Monoclinic Ba3SrCa4Sn2Si2 from first principles

This crystal was built from BaCaSn (Pnma) by replacing 25% of the Ba by Sr in an ordered pattern, then making a 1 + 1 superlattice of Sn and Si (010) planes (on the ordered crystal's own axes).

Structure relaxed by r2SCAN in the program VASP. Also run on that structure: the hybrid HSE06 (VASP). Relaxed separately: PBEsol (GPAW).

Computing times, on virtual CPUs of a shared AMD EPYC server
Method | k-points | One run
r2SCAN (VASP) | 5×3×3 | not given
r2SCAN (GPAW) | 5×3×3 | 6.3 min on 8 CPUs
PBEsol (GPAW) | 5×3×3 | 5.2 min on 2 CPUs
TASK (VASP) | 5×3×3 | not given
HSE06 (VASP) | 3×2×2 | not given
HSEsol (VASP) | 3×2×2 | not given
One run is the wall time to compute the 12-atom cell from scratch, at fixed geometry with those k-points, plus any analysis of its bands, orbitals and charges, which differs between methods.

data_Ba3SrCa4Sn2Si2
_symmetry_space_group_name_H-M 'Pm'
_symmetry_Int_Tables_number 6
_cell_length_a 8.614
_cell_length_b 5.149
_cell_length_c 9.444
_cell_angle_alpha 90
_cell_angle_beta 90.23
_cell_angle_gamma 90
loop_
_atom_site_label
_atom_site_fract_x
_atom_site_fract_y
_atom_site_fract_z
Ca1 0.3655 0 0.9202
Ca2 0.6491 0.5 0.0651
Ca3 0.1492 0.5 0.4351
Ca4 0.8568 0 0.5813
Si1 0.2235 0 0.6053
Sn1 0.7689 0.5 0.3926
Sn2 0.2792 0.5 0.1105
Si2 0.7243 0 0.8916
Sr1 0.4719 0 0.323
Ba1 0.5166 0.5 0.6799
Ba2 0.0206 0.5 0.8169
Ba3 0.9744 0 0.1786

Method | Band gap (eV) | Formation energy (eV/atom) | Volume per atom (Å³) | Harmonic-mean electron mass (m_e)
r2SCAN | 0.50 | −0.665 | 34.91 | 0.255
HSE06 | 0.70 | n/a | n/a | n/a
PBEsol | 0.16 | −0.570 | 33.66 | n/a

In r2SCAN the gap is direct; the conduction edge is mainly Ba d and Ca d. TASK in the program VASP disagrees on the band gap, giving 1.03 eV.

At 0 K, the machine-learned potential PET-OMat-S finds no imaginary vibration in a supercell of 48 atoms.